Relaxed structures: Ba2TaRuO6

One point defect at a time was put into Ba2TaRuO6: O vacancy (next to 1 Ru and 1 Ta); H interstitial; C interstitial. The perfect cell has 30 atoms. Its lattice was held, and the atoms relaxed.

A neutral O vacancy (next to 1 Ru and 1 Ta) in Ba2TaRuO6 (P4/mmm), 30-atom cell, spin-polarized, relaxed in r2SCAN:
29
Lattice="5.7549 0 4.0463 0 5.7549 4.0463 -5.7549 -5.7549 4.0463" pbc="T T T"
O -1.49 -1.484 2.007
Ru 0.01 -0.002 1.981
Ba 0.032 -2.813 3.996
Ba -2.836 0.012 4.041
O 0.036 -0.036 4.046
O -2.766 -2.98 4.076
Ba 2.813 -0.032 4.096
Ba -0.012 2.836 4.052
O -4.149 -4.354 6.049
O -1.515 1.458 6.027
O 1.458 4.238 5.965
Ta -2.875 -2.88 6.069
O -4.168 -1.587 6.069
O -1.401 -1.606 6.09
Ru 0.002 -0.01 6.112
O 1.484 1.49 6.085
O 4.297 1.515 6.112
Ta -2.876 2.874 6.072
Ta 2.881 2.876 6.067
O 4.2 4.342 6.063
O 1.517 -1.458 6.174
O -0.086 -5.66 8.008
Ba -2.941 -0.025 8.035
O -2.775 -2.989 8.063
Ba 0.025 -2.814 8.15
O 2.853 2.902 8.093
O -0.095 0.086 8.177
Ru -0.197 0.197 10.116
O 1.413 1.554 10.122

A neutral O vacancy (next to 1 Ru and 1 Ta) in Ba2TaRuO6 (P4/mmm), 30-atom cell, spin-polarized, relaxed in PBEsol:
29
Lattice="5.7069 0 4.0122 0 5.7069 4.0122 -5.7069 -5.7069 4.0122" pbc="T T T"
Ru 0.009 0.001 1.949
O -1.464 -1.453 1.984
O -2.732 -2.958 4.039
Ba 0.032 -2.792 3.968
Ba -2.812 0.01 4.011
O 0.036 -0.036 4.012
Ba -0.01 2.812 4.013
Ba 2.792 -0.032 4.056
O 1.432 4.213 5.912
O -4.141 -4.326 5.991
Ta -2.837 -2.869 6.018
O -4.141 -1.566 6.018
O -1.381 -1.566 6.045
O -1.488 1.436 5.972
O 1.453 1.464 6.04
Ta -2.854 2.85 6.021
Ta 2.857 2.854 6.015
O 4.171 4.321 6.012
O 1.493 -1.432 6.125
Ru -0.001 -0.009 6.076
O 4.271 1.488 6.064
O -0.082 -5.614 7.958
O -2.749 -2.975 7.998
Ba -2.913 -0.028 7.965
O 2.828 2.878 8.024
Ba 0.028 -2.794 8.083
O -0.093 0.082 8.09
Ru -0.194 0.194 10.03
O 1.386 1.536 10.037

A neutral H interstitial in Ba2TaRuO6 (P4/mmm), 30-atom cell, spin-polarized, relaxed in r2SCAN:
31
Lattice="5.7549 0 4.0463 0 5.7549 4.0463 -5.7549 -5.7549 4.0463" pbc="T T T"
Ta -2.866 -2.866 2.026
O -1.475 -1.475 2.019
Ru 0.015 0.015 1.96
Ba 3.078 -0.014 4.039
Ba -0.014 3.078 4.039
O -2.871 -2.871 4.052
O 0.088 0.088 4.064
H 0.766 0.766 4.102
O 1.489 1.489 6.042
O -4.257 -4.257 6.112
O -1.459 -4.255 6.057
Ta -2.865 -2.865 6.073
O -4.255 -1.459 6.057
O -1.477 -1.477 6.084
O 1.497 -1.476 6.092
O -1.476 1.497 6.092
O 4.285 1.508 6.057
Ta 2.88 2.88 6.054
O 1.508 4.285 6.057
O 4.294 4.294 6.059
Ru -0.003 -0.003 6.166
O -2.861 -2.861 8.089
Ba 0.02 -2.867 8.096
Ba -2.867 0.02 8.096
O 0.025 0.025 8.145
Ba 2.89 0.022 8.085
Ba 0.022 2.89 8.085
O 2.892 2.892 8.086
Ru 0.025 0.025 10.086
O 1.493 1.493 10.092
O 0.04 0.04 12.064

A neutral H interstitial in Ba2TaRuO6 (P4/mmm), 30-atom cell, spin-polarized, relaxed in PBEsol:
31
Lattice="5.7069 0 4.0122 0 5.7069 4.0122 -5.7069 -5.7069 4.0122" pbc="T T T"
Ta -2.846 -2.846 2.008
O -1.451 -1.451 2.007
Ru 0.012 0.012 1.957
O -2.852 -2.852 4.017
Ba 3.065 -0.017 4.003
O 0.114 0.114 4.025
Ba -0.017 3.065 4.003
H 0.804 0.804 4.076
O -1.44 -4.233 6.007
Ta -2.844 -2.844 6.022
O -1.456 -1.456 6.027
O 1.468 -1.454 6.034
O -4.233 -1.44 6.007
O -1.454 1.468 6.034
O 1.458 1.458 5.978
O 4.26 1.477 6.011
Ta 2.854 2.854 6.003
O 1.477 4.26 6.011
O 4.263 4.263 6.007
O -4.239 -4.239 6.068
Ru -0.007 -0.007 6.096
O -2.837 -2.837 8.021
Ba 0.018 -2.84 8.026
Ba -2.84 0.018 8.026
Ba 2.852 0.018 8.017
Ba 0.018 2.852 8.017
O 2.863 2.863 8.016
O 0.028 0.028 8.06
Ru 0.02 0.02 10.006
O 1.469 1.469 10.009
O 0.047 0.047 11.986

A neutral C interstitial in Ba2TaRuO6 (P4/mmm), 30-atom cell, spin-polarized, relaxed in r2SCAN:
31
Lattice="5.7549 0 4.0463 0 5.7549 4.0463 -5.7549 -5.7549 4.0463" pbc="T T T"
O -1.439 -1.417 1.566
Ru 0.017 0.039 1.941
Ta -2.8 -2.778 2.022
O -0.744 -0.722 3.607
O -2.761 -2.739 4.049
Ba 2.944 0.103 4.015
Ba 0.081 2.966 4.015
O -5.535 -5.513 4.078
C 0.005 0.027 4.249
O -4.21 -4.188 6.067
O -1.429 -4.21 6.113
Ta -2.801 -2.779 6.081
O -4.232 -1.407 6.113
O -1.424 -1.402 6.099
O 1.569 -1.393 6.139
Ru 0.087 0.109 6.066
O 4.305 1.54 6.058
O -1.415 1.59 6.139
O 1.543 1.565 6.065
Ta 2.923 2.945 6.09
O 1.518 4.327 6.058
O 4.315 4.337 6.164
O -2.81 -2.788 8.097
Ba 0.054 -2.773 8.119
Ba -2.795 0.076 8.119
O 2.84 2.862 8.096
O -0.041 -0.019 8.19
Ba 2.648 0.108 8.175
Ba 0.086 2.67 8.175
Ru 0.045 0.067 10.206
O 1.555 1.577 10.177

A neutral C interstitial in Ba2TaRuO6 (P4/mmm), 30-atom cell, spin-polarized, relaxed in PBEsol:
31
Lattice="5.7069 0 4.0122 0 5.7069 4.0122 -5.7069 -5.7069 4.0122" pbc="T T T"
O -1.415 -1.394 1.515
Ru 0.014 0.036 1.917
Ta -2.776 -2.754 2.007
O -0.75 -0.729 3.562
O -5.467 -5.445 4.047
O -2.733 -2.711 4.015
Ba 2.902 0.104 3.976
Ba 0.082 2.923 3.976
C 0.012 0.034 4.2
O -4.185 -4.163 6.02
Ta -2.775 -2.754 6.03
O -1.396 -1.375 6.048
Ru 0.085 0.106 6.02
O 1.522 1.544 6.014
O 4.28 1.514 6.003
Ta 2.9 2.922 6.038
O 1.492 4.302 6.002
O -1.409 -4.183 6.068
O -4.205 -1.387 6.068
O 1.545 -1.37 6.092
O -1.392 1.567 6.092
O 4.293 4.314 6.119
O -2.782 -2.76 8.032
O 2.813 2.834 8.031
Ba 0.052 -2.746 8.053
O -0.052 -0.03 8.122
Ba -2.767 0.074 8.053
Ba 2.619 0.108 8.116
Ba 0.086 2.641 8.116
Ru 0.046 0.067 10.127
O 1.531 1.553 10.101
